Crystal record: HfAs2 (P4/nmm)

HfAs2 was modelled from HfSb2 (P4/nmm) by replacing Sb by As.

How was it computed?
We optimised the atoms and lattice with plane-wave r2SCAN in our DFT code, keeping the symmetry. For comparison we relaxed it with the hybrid HSE06 (our DFT code), PBEsol (our DFT code) and the machine-learned potential SevenNet-l3i5.

Computing times, on virtual CPUs of a shared AMD EPYC server
Method | k-points | One run
r2SCAN (our DFT code) | 10×10×5 | 53 s on 1 CPU
PBEsol (our DFT code) | 10×10×5 | 32 s on 1 CPU
revTPSS (VASP) | 10×10×5 | not given
OFR2 (VASP) | 10×10×5 | not given
HSE06 (our DFT code) | 8×8×4 | 71 s on 4 CPUs
SevenNet-l3i5 | n/a | under 1 s on 1 CPU
One run is the wall time to compute the 6-atom cell from scratch, at fixed geometry with those k-points, plus any analysis of its bands, orbitals and charges, which differs between methods.

HSE06 tends to make a metal's bands too wide and its moments too large, so a GGA is often nearer to measurement. The density of states is a broadened average over interpolated bands, and can be 20% or more from the value at the Fermi level itself.

Where are the atoms?
The crystal is tetragonal, P4/nmm (No. 129, origin choice 1), with a = 3.741 Å, c = 8.091 Å. Its sites are As 2a (0, 0, 0), 2c (0, 1/2, 0.382); Hf 2c (1/2, 0, 0.270).

What is known of its stability?
At 0 K, r2SCAN finds no imaginary vibration at the zone centre.

What does the calculation predict?
Property | r2SCAN | HSE06 | PBEsol | SevenNet-l3i5
Formation energy (eV/atom) | −0.830 | −0.852 | −0.794 | −0.767
Volume per atom (Å³) | 18.87 | 18.74 | 18.39 | 18.99
Bulk modulus (GPa) | n/a | 125 | 125 | 107
Density of states at E_F (states/eV per atom) | 0.31 | 0.28 | 0.30 | n/a
Highest phonon at Γ (cm⁻¹) | 214 | n/a | 230 | 172

It has no band gap in r2SCAN, and the states at the Fermi level are mainly As p and Hf d. It has none in HSE06 either.